Orthorhombic ScGa2YN4 from first principles

ScGa2YN4 was modelled from ScGa2AlN4 (Pmm2; itself made from GaAlN2 by substitution) by replacing Al by Y.

Method
We optimised the atoms and lattice with plane-wave HSE06 in VASP, keeping the symmetry. For comparison we relaxed it with r2SCAN (VASP) and the machine-learned potential PET-OMat-S.

Computing times, on virtual CPUs of a shared Intel Xeon server
Method | k-points | One run
HSE06 (VASP) | 4×2×3 | 4.8 min on 8 CPUs
r2SCAN (VASP) | 8×4×6 | 4.8 min on 1 CPU
MVS (VASP) | 8×4×6 | 4.3 min on 1 CPU
r2SCAN+rVV10 (VASP) | 8×4×6 | 6.3 min on 1 CPU
PBE0 (VASP) | 4×2×3 | 3.2 min on 8 CPUs
HSE06+BSE (VASP) | 8×4×6 | 20 min on 16 CPUs
PET-OMat-S | n/a | under 1 s on 1 CPU
One run is the wall time to compute the 8-atom cell from scratch, at fixed geometry with those k-points, plus any analysis of its bands, orbitals and charges, which differs between methods. Semilocal runs correct the energies, forces and stresses of HSE06 (VASP) for a coarse k-mesh, and a single run's time leaves them out. The time of a method with +BSE in its name includes its semilocal bands and screening, but not the run whose gap it borrows.

Optical values are for the mean permittivity over polarisations, from direct transitions, broadened by 0.1 eV or more, and lack excitons, local fields and phonons. They have a k-mesh of their own (20×10×16), which can leave them a few per cent off. For HSE06 they come from its own bands, often on a coarser mesh. The onset of absorption is not the band gap. In tests on known crystals, it was typically 23% too low in PBEsol and 8% too low in r2SCAN, but 9% too high with the hybrid HSE06. In tests on transparent crystals, the index at 589 nm was typically 11% too high in PBEsol and 6% too high in r2SCAN, and 3 or 4% off with the hybrid HSE06. The HSE06 k-mesh is coarse, which can put its gap about 0.1 eV off.

Structure
data_ScGa2YN4
_symmetry_space_group_name_H-M 'Pmm2'
_symmetry_Int_Tables_number 25
_cell_length_a 3.393
_cell_length_b 6.812
_cell_length_c 4.743
_cell_angle_alpha 90
_cell_angle_beta 90
_cell_angle_gamma 90
loop_
_atom_site_label
_atom_site_fract_x
_atom_site_fract_y
_atom_site_fract_z
N1 0 0 0.203
N2 0.5 0.2641 0.7763
N3 0 0.5 0.2423
Y1 0.5 0 0.4995
Sc1 0.5 0.5 0.5028
Ga1 0 0.2588 0.9999

Properties
Property | Method and value
Band gap (eV) | HSE06 gives 2.46, r2SCAN gives 1.59
Formation energy (eV/atom) | HSE06 gives −1.001, r2SCAN gives −1.091, PET-OMat-S gives −0.932
Volume per atom (Å³) | HSE06 gives 13.70, r2SCAN gives 13.77, PET-OMat-S gives 14.06
Onset of strong absorption (10 per μm), in eV | HSE06 gives 4.19, r2SCAN gives 3.41
Reflectance at 589 nm (%) | HSE06 gives 17.1, r2SCAN gives 21.0
Refractive index at 589 nm | HSE06 gives 2.41, r2SCAN gives 2.69

In HSE06 the gap is indirect; the conduction edge is mainly N s and Ga s. PBE0 typically makes a semiconductor's gap 0.5 eV too wide. The hybrid PBE0 in the program VASP disagrees on the band gap, giving 3.18 eV. Excitons were added by the Bethe-Salpeter equation (HSE06+BSE, in VASP), on r2SCAN bands moved rigidly to the gap of HSE06. The equation's k-mesh and limited bands can put its refractive index 5% off, or 10% near the absorption edge. HSE06's gap is often 1 to 3 eV too narrow in a wide-gap crystal, and about 1 eV in a thin film, which puts the excitons too low by as much, and an index up to 15% too high. In HSE06+BSE, the mean refractive index at 589 nm is 2.67.

Stability
At 0 K, PBEsol in the program VASP finds no imaginary vibration at the zone centre.